Crystal record: PbSi2Ge3 (Imm2)

PbSi2Ge3 was built from SnSi2Ge3 (Imm2; itself made from SiGe by substitution) by replacing Sn by Pb.

How was it computed?
PBEsol: plane-wave DFT (GPAW), gave the structure
SevenNet-l3i5: machine-learned potential, relaxed for itself

Computing times, on virtual CPUs of a shared server
Method | k-points | One run
PBEsol (GPAW) | 9×9×9 | 2.7 min on 4 CPUs
SevenNet-l3i5 | n/a | 2.2 s on 1 CPU
One run is the wall time to compute the 6-atom cell from scratch, at fixed geometry with those k-points, plus any analysis of its bands, orbitals and charges, which differs between methods.

The density of states is a broadened average over interpolated bands, and can be 20% or more from the value at the Fermi level itself.

Where are the atoms?
data_PbSi2Ge3
_symmetry_space_group_name_H-M 'Imm2'
_symmetry_Int_Tables_number 44
_cell_length_a 4.07
_cell_length_b 12.248
_cell_length_c 5.824
_cell_angle_alpha 90
_cell_angle_beta 90
_cell_angle_gamma 90
loop_
_atom_site_label
_atom_site_fract_x
_atom_site_fract_y
_atom_site_fract_z
Si1 0 0.3305 0.9999
Ge1 0 0.1814 0.27
Ge2 0 0.5 0.2072
Pb1 0 0 0.0029

What is known of its stability?
At 0 K, SevenNet-l3i5 finds no imaginary vibration in a supercell of 24 atoms. In PBEsol it is unstable against its elements.

What does the calculation predict?
Method | Formation energy (eV/atom) | Volume per atom (Å³) | Bulk modulus (GPa) | Density of states at E_F (states/eV per atom)
PBEsol | 0.139 | 24.19 | n/a | 0.07
SevenNet-l3i5 | 0.124 | 24.94 | 64 | n/a

It has no band gap in PBEsol.